Relaxed structures: SrAgBi

In SrAgBi, every Sr atom was replaced by Mg, Cd or Eu. Each began in the structure of SrAgBi, and the atoms and the lattice relaxed within its symmetry.

SrAgBi (P63mc), relaxed in vdW-DF-cx+U (VASP):
{"group": "P6_3mc", "cell": {"a": 4.908, "c": 8.167}, "sites": [["Ag", "2b", "1/3", "2/3", 0.2017], ["Bi", "2b", "1/3", "2/3", 0.7718], ["Sr", "2a", 0, 0, 0.4952]]}

SrAgBi (P63mc), relaxed in rev-vdW-DF2 (CP2K):
{"group": "P6_3mc", "cell": {"a": 4.986, "c": 8.4}, "sites": [["Ag", "2b", "1/3", "2/3", 0.1991], ["Bi", "2b", "1/3", "2/3", 0.7727], ["Sr", "2a", 0, 0, 0.4969]]}

MgAgBi (P63mc), unstable to distortion according to a learned potential, relaxed in vdW-DF-cx+U (VASP):
{"group": "P6_3mc", "cell": {"a": 4.636, "c": 7.843}, "sites": [["Ag", "2b", "1/3", "2/3", 0.1554], ["Bi", "2b", "1/3", "2/3", 0.7902], ["Mg", "2a", 0, 0, 0.0231]]}

MgAgBi (P63mc), unstable to distortion according to a learned potential, relaxed in r2SCAN (our DFT code):
{"group": "P6_3mc", "cell": {"a": 4.653, "c": 7.868}, "sites": [["Ag", "2b", "1/3", "2/3", 0.1538], ["Bi", "2b", "1/3", "2/3", 0.79], ["Mg", "2a", 0, 0, 0.0248]]}

MgAgBi (P63mc), unstable to distortion according to a learned potential, relaxed in mBEEF (VASP):
{"group": "P6_3mc", "cell": {"a": 4.635, "c": 7.799}, "sites": [["Ag", "2b", "1/3", "2/3", 0.1507], ["Bi", "2b", "1/3", "2/3", 0.7857], ["Mg", "2a", 0, 0, 0.0323]]}

MgAgBi (P63mc), unstable to distortion according to a learned potential, relaxed in HSE06 (our DFT code):
{"group": "P6_3mc", "cell": {"a": 4.667, "c": 7.819}, "sites": [["Ag", "2b", "1/3", "2/3", 0.1599], ["Bi", "2b", "1/3", "2/3", 0.7929], ["Mg", "2a", 0, 0, 0.0159]]}

CdAgBi (P63mc), relaxed in vdW-DF-cx+U (VASP):
{"group": "P6_3mc", "cell": {"a": 4.562, "c": 8.327}, "sites": [["Ag", "2b", "1/3", "2/3", 0.1512], ["Bi", "2b", "1/3", "2/3", 0.8001], ["Cd", "2a", 0, 0, 0.0174]]}

CdAgBi (P63mc), relaxed in mBEEF (VASP):
{"group": "P6_3mc", "cell": {"a": 4.603, "c": 8.312}, "sites": [["Ag", "2b", "1/3", "2/3", 0.1524], ["Bi", "2b", "1/3", "2/3", 0.8009], ["Cd", "2a", 0, 0, 0.0154]]}

CdAgBi (P63mc), relaxed in HSE06 (our DFT code):
{"group": "P6_3mc", "cell": {"a": 4.647, "c": 8.242}, "sites": [["Ag", "2b", "1/3", "2/3", 0.1559], ["Bi", "2b", "1/3", "2/3", 0.8019], ["Cd", "2a", 0, 0, 0.011]]}

CdAgBi (P63mc), relaxed in rev-vdW-DF2 (CP2K):
{"group": "P6_3mc", "cell": {"a": 4.636, "c": 8.597}, "sites": [["Ag", "2b", "1/3", "2/3", 0.1483], ["Bi", "2b", "1/3", "2/3", 0.8009], ["Cd", "2a", 0, 0, 0.0194]]}

EuAgBi (P63mc), spin-polarized, relaxed in PBEsol (our DFT code):
{"group": "P6_3mc", "cell": {"a": 4.873, "c": 7.691}, "sites": [["Ag", "2b", "1/3", "2/3", 0.1928], ["Bi", "2b", "1/3", "2/3", 0.7771], ["Eu", "2a", 0, 0, 0.4988]]}

EuAgBi (P63mc), spin-polarized, relaxed in vdW-DF-cx+U (VASP):
{"group": "P6_3mc", "cell": {"a": 4.902, "c": 7.868}, "sites": [["Ag", "2b", "1/3", "2/3", 0.1943], ["Bi", "2b", "1/3", "2/3", 0.7776], ["Eu", "2a", 0, 0, 0.4968]]}

EuAgBi (P63mc), spin-polarized, relaxed in r2SCAN (our DFT code):
{"group": "P6_3mc", "cell": {"a": 4.918, "c": 8.02}, "sites": [["Ag", "2b", "1/3", "2/3", 0.1962], ["Bi", "2b", "1/3", "2/3", 0.7753], ["Eu", "2a", 0, 0, 0.4972]]}

EuAgBi (P63mc), spin-polarized, relaxed in mBEEF (VASP):
{"group": "P6_3mc", "cell": {"a": 4.89, "c": 8.043}, "sites": [["Ag", "2b", "1/3", "2/3", 0.1962], ["Bi", "2b", "1/3", "2/3", 0.7763], ["Eu", "2a", 0, 0, 0.4961]]}

EuAgBi (P63mc), spin-polarized, relaxed in HSE06 (our DFT code):
{"group": "P6_3mc", "cell": {"a": 4.93, "c": 8.236}, "sites": [["Ag", "2b", "1/3", "2/3", 0.2033], ["Bi", "2b", "1/3", "2/3", 0.7718], ["Eu", "2a", 0, 0, 0.4936]]}

CdAgBi (P63mc), held on the lattice of SrAgBi, relaxed in PBEsol (our DFT code):
{"group": "P6_3mc", "cell": {"a": 4.891, "c": 8.152}, "sites": [["Ag", "2b", "1/3", "2/3", 0.1085], ["Bi", "2b", "1/3", "2/3", 0.7538], ["Cd", "2a", 0, 0, 0.1064]]}

CdAgBi (P63mc), held on the lattice of SrAgBi, relaxed in vdW-DF-cx+U (VASP):
{"group": "P6_3mc", "cell": {"a": 4.914, "c": 8.131}, "sites": [["Ag", "2b", "1/3", "2/3", 0.1155], ["Bi", "2b", "1/3", "2/3", 0.7575], ["Cd", "2a", 0, 0, 0.0957]]}

CdAgBi (P63mc), held on the lattice of SrAgBi, relaxed in r2SCAN (our DFT code):
{"group": "P6_3mc", "cell": {"a": 4.904, "c": 8.672}, "sites": [["Ag", "2b", "1/3", "2/3", 0.0905], ["Bi", "2b", "1/3", "2/3", 0.7499], ["Cd", "2a", 0, 0, 0.1283]]}

CdAgBi (P63mc), held on the lattice of SrAgBi, relaxed in mBEEF (VASP):
{"group": "P6_3mc", "cell": {"a": 4.874, "c": 8.899}, "sites": [["Ag", "2b", "1/3", "2/3", 0.0793], ["Bi", "2b", "1/3", "2/3", 0.7486], ["Cd", "2a", 0, 0, 0.1407]]}

CdAgBi (P63mc), held on the lattice of SrAgBi, relaxed in HSE06 (our DFT code):
{"group": "P6_3mc", "cell": {"a": 4.917, "c": 8.681}, "sites": [["Ag", "2b", "1/3", "2/3", 0.0844], ["Bi", "2b", "1/3", "2/3", 0.745], ["Cd", "2a", 0, 0, 0.1394]]}
